Relaxed structures: MnFePt6

Biaxial strain was applied to MnFePt6 in the (100) plane. Positive strain is tensile. The atoms and the rest of the lattice relaxed, so that the only stress is the imposed one.

MnFePt6 (P4/mmm), +0.5% biaxial strain in the (100) plane, spin-polarized, relaxed in PBEsol:
{"group": "Pmmm", "cell": {"a": 3.842, "b": 3.884, "c": 7.782}, "sites": [["Fe", "1c", 0, 0, 0.5], ["Mn", "1a", 0, 0, 0], ["Pt", "1f", 0.5, 0.5, 0], ["Pt", "1h", 0.5, 0.5, 0.5], ["Pt", "2r", 0, 0.5, 0.2525], ["Pt", "2s", 0.5, 0, 0.2527]]}

MnFePt6 (P4/mmm), +1% biaxial strain in the (100) plane, spin-polarized, relaxed in PBEsol:
{"group": "Pmmm", "cell": {"a": 3.82, "b": 3.903, "c": 7.821}, "sites": [["Fe", "1c", 0, 0, 0.5], ["Mn", "1a", 0, 0, 0], ["Pt", "1f", 0.5, 0.5, 0], ["Pt", "1h", 0.5, 0.5, 0.5], ["Pt", "2r", 0, 0.5, 0.2524], ["Pt", "2s", 0.5, 0, 0.2529]]}

MnFePt6 (P4/mmm), +1.5% biaxial strain in the (100) plane, spin-polarized, relaxed in PBEsol:
{"group": "Pmmm", "cell": {"a": 3.797, "b": 3.923, "c": 7.86}, "sites": [["Fe", "1c", 0, 0, 0.5], ["Mn", "1a", 0, 0, 0], ["Pt", "1f", 0.5, 0.5, 0], ["Pt", "1h", 0.5, 0.5, 0.5], ["Pt", "2r", 0, 0.5, 0.2523], ["Pt", "2s", 0.5, 0, 0.2532]]}

MnFePt6 (P4/mmm), +1.5% biaxial strain in the (100) plane, other dimensions held, spin-polarized, relaxed in PBEsol:
{"group": "Pmmm", "cell": {"a": 3.865, "b": 3.923, "c": 7.86}, "sites": [["Fe", "1c", 0, 0, 0.5], ["Mn", "1a", 0, 0, 0], ["Pt", "1f", 0.5, 0.5, 0], ["Pt", "1h", 0.5, 0.5, 0.5], ["Pt", "2r", 0, 0.5, 0.2527], ["Pt", "2s", 0.5, 0, 0.2532]]}
